LaHfPd2Ga2 (P-3m1)

LaHfPd2Ga2 was derived from LaScPd2Ga2 (P-3m1) by replacing Sc by Hf.

How was it computed?
Our DFT code relaxed the cell in r2SCAN, with our DFT code's soft PAW datasets, plane waves to 500 eV, Gaussian smearing of 0.1 eV. A copy was also relaxed with PBEsol (our DFT code).

Computing times, on virtual CPUs of a shared Intel Xeon server
Method | k-points | One run
r2SCAN (our DFT code) | 10×10×5 | 90 s on 1 CPU
PBEsol (our DFT code) | 10×10×5 | 66 s on 1 CPU
r2SCAN+rVV10 (VASP) | 10×10×5 | not given
HSE06 (our DFT code) | 8×8×4 | 1.8 min on 4 CPUs
PBEsol+DMFT (w2dynamics) | 10×10×6 | not given
One run is the wall time to compute the 6-atom cell from scratch, at fixed geometry with those k-points, plus any analysis of its bands, orbitals and charges, which differs between methods. DMFT's k-points and times are for primitive cells, which can have fewer atoms, and one run covers its bands and all the iterations of its loop.

The plasma energy is the unscreened one, from the bands' slopes on the Fermi surface, which was sampled on a fine grid of its own, and not on the k-mesh. It is not the plasmon's energy, which is shifted by transitions between bands. Among metals that have been measured, Drude fits to optical data mostly come within 10% of such values for simple and noble metals. They are up to about 40% lower for transition metals and their compounds, and lower still for strongly correlated ones. The mean over directions is a root mean square. Spin-orbit coupling can matter with Hf: in tests on metals with 5d elements, it lowered the plasma energy by 5% typically and 17% at most. The resistivity is only the part that phonons cause in a perfect, ordered crystal, by the Boltzmann equation with harmonic phonons and no thermal expansion. In tests, half of 74 compounds measured 1.1 to 2 times r2SCAN's value, or 1.2 to 2.1 times PBEsol's, in part from their defects. A quarter measured more, carbides often several times as much, and a few about a third less than was computed. Spin-orbit coupling is left out, and can matter with Hf: in tests with Ta, W, Re, Ir and Pt, leaving it out put the resistivity 4 to 36% low. With a mean free path under about 3 nm a real metal's resistivity begins to saturate. That is left out, and may be why PBEsol puts titanium's and vanadium's about 25% high. Vanadium's is 60% high in r2SCAN, which makes its coupling too strong. The mean over directions is the inverse of the mean conductivity, and is near a polycrystal's value.

Where are the atoms?
The crystal is trigonal (P-3m1). Its primitive cell in fractional coordinates:
a, b, c = 4.416, 4.416, 7.177 Å; α, β, γ = 90°, 90°, 120°
Hf 0 0 0.5
Ga 0.3333 0.6667 0.7005
Ga 0.6667 0.3333 0.2995
Pd 0.3333 0.6667 0.3097
Pd 0.6667 0.3333 0.6903
La 0 0 0

What does the calculation predict?
Method | Formation energy (eV/atom) | Volume per atom (Å³) | Resistivity from phonons at 300 K (mean over directions), in μΩ cm | Drude plasma energy (mean over directions), in eV
r2SCAN | −0.817 | 20.20 | 84.0 | 3.83
PBEsol | −0.776 | 19.58 | 78.4 | 3.85

It has no band gap in r2SCAN. It has none in HSE06 either. VdW-DF2 in the program VASP disagrees on the volume per atom, giving 21.89 Å³. Dynamical mean-field theory (PBEsol+DMFT in w2dynamics; U = 5.1 eV and J = 0.7 eV on Pd d; no 4f states) describes the paramagnet at 600 K. Such results depend on U and J. The paramagnet is a Fermi liquid. It has a mass enhancement of 1.0 and no large unscreened d moment.

What is known of its stability?
At 0 K, r2SCAN finds no imaginary vibration in a supercell of 192 atoms.